Computed properties of Nb3Al2Mo4 (P-3m1)

Nb3Al2Mo4 was built from Nb3W2Mo4 (P-3m1) by replacing W by Al.

r2SCAN: meta-GGA DFT (our DFT code), gave the structure
HSE06: hybrid DFT (our DFT code), relaxed for itself
PBEsol: plane-wave DFT (our DFT code), relaxed for itself
MACE-MPA-0: machine-learned potential, relaxed for itself

Computing times, on virtual CPUs of a shared AMD EPYC server
Method | k-points | One run
r2SCAN (our DFT code) | 8×8×4 | 31 s on 1 CPU
PBEsol (our DFT code) | 8×8×4 | 17 s on 1 CPU
SCAN (VASP) | 8×8×4 | not given
r2SCAN-L (VASP) | 8×8×4 | not given
HSE06 (our DFT code) | 8×8×4 | 45 s on 6 CPUs
MACE-MPA-0 | n/a | under 1 s on 1 CPU
One run is the wall time to compute the 9-atom cell from scratch, at fixed geometry with those k-points, plus any analysis of its bands, orbitals and charges, which differs between methods.

HSE06 tends to make a metal's bands too wide and its moments too large, so a GGA is often nearer to measurement. The density of states is a broadened average over interpolated bands, and can be 20% or more from the value at the Fermi level itself.

The crystal is trigonal (P-3m1). Its primitive cell in extended XYZ format, in Å:
9
Lattice="4.5337 0 0 -2.2668 3.9263 0 0 0 8.2737" pbc="T T T"
Nb 0 0 0
Nb 0 2.618 3.504
Nb 2.267 1.309 4.77
Mo 0 0 2.88
Mo 0 0 5.394
Mo 0 2.618 0.845
Mo 2.267 1.309 7.429
Al 0 2.618 6.422
Al 2.267 1.309 1.852

Property | r2SCAN | HSE06 | PBEsol | MACE-MPA-0
Formation energy (eV/atom) | −0.125 | −0.127 | −0.094 | −0.110
Volume per atom (Å³) | 16.36 | 16.20 | 16.02 | 16.33
Bulk modulus (GPa) | 191 | n/a | 195 | 195
Density of states at E_F (states/eV per atom) | 0.59 | 0.44 | 0.66 | n/a
Shear modulus (GPa) | 71 | n/a | 72 | 57
Debye temperature from elasticity (K) | 391 | n/a | 390 | 350
Highest phonon at Γ (cm⁻¹) | n/a | n/a | 311 | 279

It has no band gap in r2SCAN, and the states at the Fermi level are mainly Mo d and Nb d. It has none in HSE06 either.

At 0 K, PBEsol finds no imaginary vibration at the zone centre.